Trigonal InGa2TeSe2 from first principles

The starting structure is that of GaSe (R3m), with 1/3 of the Ga replaced by In and 1/3 of the Se replaced by Te in one ordered arrangement.

Our DFT code relaxed the cell in r2SCAN+D3(BJ), with our DFT code's soft PAW datasets, plane waves to 500 eV, Gaussian smearing of 0.02 eV. A copy was also relaxed with the hybrid HSE06+D3(BJ) (our DFT code).

Computing times, on virtual CPUs of a shared AMD EPYC server
Method | k-points | One run
r2SCAN+D3(BJ) (our DFT code) | 7×7×1 | 44 s on 1 CPU
r2SCAN+D3(BJ) (GPAW) | 7×7×1 | not given
r2SCAN+D3(BJ) (GPAW, second run) | 7×7×1 | not given
TASK (VASP) | 7×7×1 | not given
HSE06+D3(BJ) (our DFT code) | 4×4×1 | 52 s on 2 CPUs
One run is the wall time to compute the 12-atom cell from scratch, at fixed geometry with those k-points, plus any analysis of its bands, orbitals and charges, which differs between methods. Semilocal runs correct the energies, forces and stresses of HSE06+D3(BJ) (our DFT code) for a coarse k-mesh, and a single run's time leaves them out.

Spin-orbit coupling is left out of the properties listed below, though the crystal holds Te. HSE06+D3(BJ) (our DFT code): In tests on layered crystals, this functional made a layer's own lattice about 1% too small, and put the layers about 3% too close. The HSE06+D3(BJ) k-mesh is coarse, which can put its gap about 0.1 eV off.

Property | Method and value
Band gap (eV) | r2SCAN+D3(BJ) gives 0.55, HSE06+D3(BJ) gives 0.91
Formation energy (eV/atom) | r2SCAN+D3(BJ) gives −0.561, HSE06+D3(BJ) gives −0.527
Volume per atom (Å³) | r2SCAN+D3(BJ) gives 28.10, HSE06+D3(BJ) gives 26.77

In r2SCAN+D3(BJ) the gap is direct; the valence edge is mainly Se p and Te p. Local-orbital LDA in the program GPAW disagrees on the band gap, giving 0.08 eV. PBEsol+D3(BJ) in the program Quantum ESPRESSO disagrees on the band gap, giving 0.15 eV. Local-orbital optB88-vdW in the program CP2K has no result, as it failed a test of convergence. The hybrid LC-ωPBE in the program VASP has no result, as it failed a test of convergence.

At 0 K, r2SCAN+D3(BJ) finds no imaginary vibration at the zone centre.

The crystal is trigonal (P3m1). Its primitive cell in POSCAR format:
InGa2TeSe2
1.0
1.9767 3.4237 0
-3.9534 0 0
0 0 24.9158
Ga Se In Te
4 4 2 2
Direct
0 0 0.0548
0 0 0.9573
0.6667 0.3333 0.3812
0.3333 0.6667 0.6131
0 0 0.7702
0 0 0.57
0.6667 0.3333 0.0974
0.3333 0.6667 0.2245
0.6667 0.3333 0.2766
0.3333 0.6667 0.7181
0.6667 0.3333 0.905
0.3333 0.6667 0.4338